Relaxed structures: BaPbZr2O6

In BaPbZr2O6, every Zr atom was replaced by Ti, Sn or Hf. Each began in the structure of BaPbZr2O6, and the atoms and the lattice relaxed within its symmetry.

BaPbSn2O6 (started in Cm), relaxed in PBEsol (GPAW) (doubtful: it relaxed to a cell whose proportions differ from the given one's by over 8%):
{"group": "Amm2", "cell": {"a": 8.195, "b": 5.795, "c": 5.832}, "sites": [["Ba", "2b", 0.5, 0, 0.0044], ["O", "2a", 0, 0, 0.5351], ["O", "2b", 0.5, 0, 0.5041], ["O", "8f", 0.2487, 0.2402, 0.7658], ["Pb", "2a", 0, 0, 0.9485], ["Sn", "4c", 0.2484, 0, 0.5012]]}

BaPbHf2O6 (Cm), relaxed in r2SCAN (VASP):
{"group": "Cm", "cell": {"a": 5.901, "b": 5.852, "c": 8.284, "beta": 90.0}, "sites": [["Ba", "2a", 0.0025, 0, 0.9972], ["Hf", "2a", 0.0007, 0.5, 0.7463], ["Hf", "2a", 0.0007, 0.5, 0.248], ["O", "2a", 0.0091, 0.5, 0.9971], ["O", "2a", 0.0338, 0.5, 0.4971], ["O", "4b", 0.267, 0.257, 0.2468], ["O", "4b", 0.2671, 0.2571, 0.7473], ["Pb", "2a", 0.4429, 0.5, 0.4973]]}

BaPbHf2O6 (started in Cm), relaxed in PBEsol (GPAW) (doubtful: it relaxed to a cell whose proportions differ from the given one's by over 8%):
{"group": "Amm2", "cell": {"a": 8.294, "b": 5.857, "c": 5.917}, "sites": [["Ba", "2b", 0.5, 0, 0.0008], ["Hf", "4c", 0.2494, 0, 0.5004], ["O", "2a", 0, 0, 0.5359], ["O", "2b", 0.5, 0, 0.5097], ["O", "8f", 0.2509, 0.2412, 0.7683], ["Pb", "2a", 0, 0, 0.9374]]}

BaPbTi2O6 (Cm), held on the lattice of BaPbZr2O6, relaxed in r2SCAN (VASP):
{"group": "Cm", "cell": {"a": 5.98, "b": 5.914, "c": 8.365, "beta": 90.09}, "sites": [["Ba", "2a", 0.493, 0.5, 0.0076], ["O", "2a", 0.0152, 0.5, 0.9764], ["O", "2a", 0.0347, 0.5, 0.4879], ["O", "4b", 0.2843, 0.2393, 0.2413], ["O", "4b", 0.2852, 0.2471, 0.7381], ["Pb", "2a", 0.4279, 0.5, 0.5174], ["Ti", "2a", 0.4728, 0, 0.266], ["Ti", "2a", 0.4752, 0, 0.7569]]}

BaPbTi2O6 (Cm), held on the lattice of BaPbZr2O6, relaxed in PBEsol (GPAW):
{"group": "Cm", "cell": {"a": 5.942, "b": 5.874, "c": 8.311, "beta": 90.14}, "sites": [["Ba", "2a", 0.4934, 0.5, 0.0076], ["O", "2a", 0.0157, 0.5, 0.9781], ["O", "2a", 0.0345, 0.5, 0.4884], ["O", "4b", 0.2832, 0.2405, 0.2407], ["O", "4b", 0.2848, 0.2484, 0.7385], ["Pb", "2a", 0.4276, 0.5, 0.517], ["Ti", "2a", 0.4738, 0, 0.2648], ["Ti", "2a", 0.4767, 0, 0.7569]]}
